Relaxed structures: ScFeCo2Sb2

Films of ScFeCo2Sb2 were cut with (010) or (100) faces. Each has the bulk's composition, and bare surfaces. Indices refer to the conventional cell of the ordered crystal (Pmn21). On the cubic axes of the simpler crystal in which Sc and Fe aren't told apart, (010) is of the type {110} and (100) is of the type {110}. The in-plane lattice was held at the bulk's, and all atoms relaxed.

The (010) surface of ScFeCo2Sb2 (Pmn21), 8.2 Å film, spin-polarized, relaxed in PBEsol:
12
Lattice="5.8765 0 0 0 4.1742 0 0 0 19.1934" pbc="T T F"
Sb 2.915 0 6.479
Sc 5.871 0 6.485
Co 1.542 2.087 6.85
Co 4.281 0 8.628
Fe 2.858 2.087 8.635
Sb 5.689 2.087 8.607
Sb 2.751 0 10.586
Fe 5.796 0 10.558
Co 1.343 2.087 10.565
Co 4.48 0 12.343
Sc 2.933 2.087 12.709
Sb 5.853 2.087 12.714

The (010) surface of ScFeCo2Sb2 (Pmn21), 8.2 Å film, spin-polarized, relaxed in r2SCAN (doubtful):
12
Lattice="5.9341 0 0 0 4.2061 0 0 0 19.1934" pbc="T T F"
Sb 2.943 0 6.41
Sc 5.888 0 6.506
Co 1.604 2.103 6.715
Co 4.324 0 8.616
Fe 2.856 2.103 8.643
Sb 5.768 2.103 8.574
Sb 2.801 0 10.619
Fe 5.823 0 10.551
Co 1.357 2.103 10.578
Co 4.571 0 12.478
Sc 2.921 2.103 12.687
Sb 5.91 2.103 12.783

The (100) surface of ScFeCo2Sb2 (Pmn21), 8.3 Å film, spin-polarized, relaxed in PBEsol:
24
Lattice="8.1916 0 0 0 5.8765 0 0 0 19.2616" pbc="T T F"
Sb 7.123 0.031 6.35
Sb 3.078 5.609 6.362
Sc 7.085 2.955 6.479
Co 1.158 1.47 6.605
Co 4.969 1.319 6.798
Fe 3.119 2.715 6.775
Sc 1 0.074 8.489
Co 7.035 4.472 8.544
Sb 1 2.998 8.593
Co 3.149 4.286 8.553
Fe 5.068 5.789 8.589
Sb 5.138 2.843 8.702
Sb 3.053 5.782 10.56
Sb 7.192 0.06 10.669
Co 5.042 1.347 10.708
Co 1.157 1.533 10.718
Fe 3.124 2.85 10.672
Sc 7.192 3.012 10.772
Co 3.222 4.257 12.464
Fe 5.073 5.653 12.486
Co 7.034 4.408 12.657
Sc 1.107 0.016 12.783
Sb 5.114 2.67 12.899
Sb 1.069 2.97 12.912
